Relaxed structures: Sn2TiO4

In Sn2TiO4, one Ti atom in 4 was replaced by Mn, Cd or Te. All runs used one cell of 28 atoms, in which the atoms and the lattice relaxed.

Mn substituting for Ti in Sn2TiO4 (P42/mbc), 1 in 4, spin-polarized, relaxed in PBEsol:
28
Lattice="-0.0334 -0.0352 5.8706 8.4522 0.0208 -0.0474 0.0213 8.3884 -0.0499" pbc="T T T"
O 7.637 3.214 -0.054
Sn 7.254 7.056 -0.061
O 3.398 1.028 0.022
O 0.831 5.191 0.017
Sn 5.478 2.878 0.103
O 5.712 1.272 1.43
O 1.333 2.848 1.437
Mn 8.45 4.203 1.39
O 7.109 5.539 1.391
O 2.96 6.893 1.398
Ti 4.266 8.357 1.393
Sn 1.355 7.149 2.721
O 7.443 3.372 2.813
Sn 5.598 5.373 2.849
O 3.187 0.815 2.854
Sn 2.837 2.998 2.889
O 0.989 4.995 2.88
O 5.254 7.555 2.904
Sn 7.079 1.211 3.014
Ti 8.436 4.185 4.328
O 7.062 5.56 4.326
O 2.719 7.084 4.327
Ti 4.168 0.011 4.379
O 5.49 1.477 4.371
O 1.367 2.788 4.373
Sn 2.964 5.491 5.684
O 5.034 7.336 5.742
Sn 1.178 1.312 5.852

Cd substituting for Ti in Sn2TiO4 (P42/mbc), 1 in 4, spin-polarized, relaxed in PBEsol:
{"group": "C222", "cell": {"a": 11.756, "b": 11.831, "c": 6.13}, "sites": [["Cd", "2c", 0, 0.5, 0.5], ["O", "4e", 0.1628, 0, 0], ["O", "4f", 0.1655, 0, 0.5], ["O", "4g", 0, 0.3291, 0], ["O", "4h", 0, 0.314, 0.5], ["O", "8l", 0.007, 0.1083, 0.2489], ["O", "8l", 0.1191, 0.4685, 0.7856], ["Sn", "8l", 0.0979, 0.2597, 0.7518], ["Sn", "8l", 0.248, 0.0898, 0.2449], ["Ti", "2a", 0, 0, 0], ["Ti", "2b", 0, 0.5, 0], ["Ti", "2d", 0, 0, 0.5]]}

Te substituting for Ti in Sn2TiO4 (P42/mbc), 1 in 4, relaxed in PBEsol:
28
Lattice="-0.0146 -0.0447 6.1379 8.5581 -0.0466 -0.0203 -0.0471 8.4766 -0.0632" pbc="T T T"
O 3.495 1.01 0.027
Sn 5.423 2.773 0.068
Te 8.513 4.194 1.38
O 6.852 5.633 1.368
O 5.727 1.258 1.522
O 1.477 2.763 1.456
O 2.948 6.967 1.458
Ti 4.256 -0.026 1.637
Sn 1.399 7.189 2.922
O 3.239 0.78 2.973
O 5.21 7.631 3.038
Sn 7.101 1.136 3.147
Sn 2.826 2.973 3.106
Sn 5.614 5.464 3.079
O 7.447 3.293 3.197
O 1.187 5.034 3.329
Ti -0.002 4.203 4.504
O 7.194 5.614 4.483
O 5.581 1.386 4.59
O 1.331 2.72 4.583
O 2.717 7.202 4.553
Ti 4.271 -0.046 4.677
Sn 3.026 5.615 5.92
O 5.011 7.373 5.941
O 0.814 5.257 6.04
Sn 7.17 7.064 6.031
Sn 1.313 1.232 6.085
O 7.656 3.105 6.057
